Relaxed structures: TaSe2

In a sheet of TaSe2, every Se atom was replaced by S or Te. Each began in the structure of TaSe2, and the atoms and the in-plane lattice relaxed within its symmetry.

A sheet of TaTe2, relaxed in PBE (GPAW):
3
Lattice="1.8476 -3.2002 0 1.8476 3.2002 0 0 0 16.6532" pbc="T T F"
Te 1.848 -1.067 6.496
Ta 1.848 1.067 8.327
Te 1.848 -1.067 10.157

A sheet of TaS2, held on the lattice of TaSe2, relaxed in PBE (GPAW):
3
Lattice="1.737 -3.0086 0 1.737 3.0086 0 0 0 16.4005" pbc="T T F"
S 1.737 -1.003 6.674
Ta 1.737 1.003 8.2
S 1.737 -1.003 9.727
